Relaxed structures: AgCuCdSnSe4

Superlattices of AgCuCdSnSe4 and AgCuCdSnS4 were built with (001) interfaces. Each has n planes of Se and then n of S, and n was varied. Each stands free: its atoms and lattice relaxed, so the two kinds of layer share one in-plane lattice. The two pure crystals are given unstrained, in the same structure.

AgCuCdSnSe4 (I-4), relaxed in r2SCAN (VASP):
{"group": "I-4", "cell": {"a": 5.864, "c": 12.21}, "sites": [["Ag", "2a", 0, 0, 0], ["Cd", "2b", 0, 0, 0.5], ["Cu", "2d", 0, 0.5, 0.75], ["Se", "8g", 0.2368, 0.259, 0.8657], ["Sn", "2c", 0, 0.5, 0.25]]}

AgCuCdSnSe4 (I-4), relaxed in PBEsol (VASP):
{"group": "I-4", "cell": {"a": 5.822, "c": 12.086}, "sites": [["Ag", "2a", 0, 0, 0], ["Cd", "2b", 0, 0, 0.5], ["Cu", "2d", 0, 0.5, 0.75], ["Se", "8g", 0.2321, 0.2603, 0.867], ["Sn", "2c", 0, 0.5, 0.25]]}

AgCuCdSnSe4 (I-4), relaxed in LDA (GPAW):
{"group": "I-4", "cell": {"a": 5.755, "c": 11.908}, "sites": [["Ag", "2a", 0, 0, 0], ["Cd", "2b", 0, 0, 0.5], ["Cu", "2d", 0, 0.5, 0.75], ["Se", "8g", 0.2319, 0.2614, 0.8676], ["Sn", "2c", 0, 0.5, 0.25]]}

AgCuCdSnSe2S2 (C2), 1 + 1 superlattice, relaxed in PBEsol (VASP):
{"group": "C2", "cell": {"a": 7.922, "b": 11.843, "c": 5.663, "beta": 134.16}, "sites": [["Ag", "2a", 0, 0.9858, 0], ["Cd", "2a", 0, 0.4954, 0], ["Cu", "2b", 0, 0.7637, 0.5], ["S", "4c", 0.2414, 0.8672, 0.5001], ["Se", "4c", 0.2393, 0.6351, 0.9637], ["Sn", "2b", 0, 0.2504, 0.5]]}

AgCuCdSnSe2S2 (C2), 1 + 1 superlattice, relaxed in LDA (GPAW):
{"group": "C2", "cell": {"a": 7.836, "b": 11.675, "c": 5.601, "beta": 134.2}, "sites": [["Ag", "2a", 0, 0.986, 0], ["Cd", "2a", 0, 0.4952, 0], ["Cu", "2b", 0, 0.7635, 0.5], ["S", "4c", 0.2408, 0.8679, 0.5006], ["Se", "4c", 0.2381, 0.6345, 0.9626], ["Sn", "2b", 0, 0.2505, 0.5]]}

AgCuCdSnSe2S2 (P-4), 2 + 2 superlattice, relaxed in PBEsol (VASP):
{"group": "P-4", "cell": {"a": 5.679, "c": 11.823}, "sites": [["Ag", "2g", 0, 0.5, 0.2733], ["Cd", "2g", 0, 0.5, 0.7434], ["Cu", "1a", 0, 0, 0], ["Cu", "1d", 0.5, 0.5, 0.5], ["S", "4h", 0.2579, 0.2645, 0.6086], ["Se", "4h", 0.224, 0.2457, 0.1234], ["Sn", "1b", 0, 0, 0.5], ["Sn", "1c", 0.5, 0.5, 0]]}

AgCuCdSnS4 (I-4), relaxed in r2SCAN (VASP):
{"group": "I-4", "cell": {"a": 5.576, "c": 11.729}, "sites": [["Ag", "2a", 0, 0, 0], ["Cd", "2b", 0, 0, 0.5], ["Cu", "2d", 0, 0.5, 0.75], ["S", "8g", 0.24, 0.2583, 0.8634], ["Sn", "2c", 0, 0.5, 0.25]]}

AgCuCdSnS4 (I-4), relaxed in PBEsol (VASP):
{"group": "I-4", "cell": {"a": 5.536, "c": 11.589}, "sites": [["Ag", "2a", 0, 0, 0], ["Cd", "2b", 0, 0, 0.5], ["Cu", "2d", 0, 0.5, 0.75], ["S", "8g", 0.2349, 0.2595, 0.8648], ["Sn", "2c", 0, 0.5, 0.25]]}
